Orthorhombic Hf3ZrSe8 from first principles

This crystal was built from Hf3ZrO8 (Cmmm; itself made from HfO2 by substitution) by replacing O by Se.

How was it computed?
We optimised the atoms and lattice with plane-wave PBEsol in VASP, keeping the symmetry. For comparison we relaxed it with the machine-learned potential SevenNet-l3i5.

Computing times, on virtual CPUs of a shared server
Method | k-points | One run
PBEsol (VASP) | 5×5×8 | 5.5 min on 2 CPUs
r2SCAN+rVV10 (VASP) | 5×5×8 | 5 min on 12 CPUs
SevenNet-l3i5 | n/a | under 1 s on 1 CPU
One run is the wall time to compute the 12-atom cell from scratch, at fixed geometry with those k-points, plus any analysis of its bands, orbitals and charges, which differs between methods.

A machine-learned potential finds that this structure, once disturbed, distorts and gains at least 280 meV per atom.

Where are the atoms?
data_Hf3ZrSe8
_symmetry_space_group_name_H-M 'Cmmm'
_symmetry_Int_Tables_number 65
_cell_length_a 8.31
_cell_length_b 13.174
_cell_length_c 4.901
_cell_angle_alpha 90
_cell_angle_beta 90
_cell_angle_gamma 90
loop_
_atom_site_label
_atom_site_fract_x
_atom_site_fract_y
_atom_site_fract_z
Se1 0 0.3861 0.5
Se2 0 0.1156 0.5
Se3 0.2531 0.1364 0
Zr1 0 0 0
Hf1 0.25 0.25 0.5
Hf2 0 0.5 0

What is known of its stability?
At 0 K, SevenNet-l3i5 finds it unstable against strain.

What does the calculation predict?
Property | PBEsol | SevenNet-l3i5
Formation energy (eV/atom) | −0.990 | −1.055
Volume per atom (Å³) | 22.36 | 23.29

It has no band gap in PBEsol, and the states at the Fermi level are mainly Se p, Hf d and Zr d.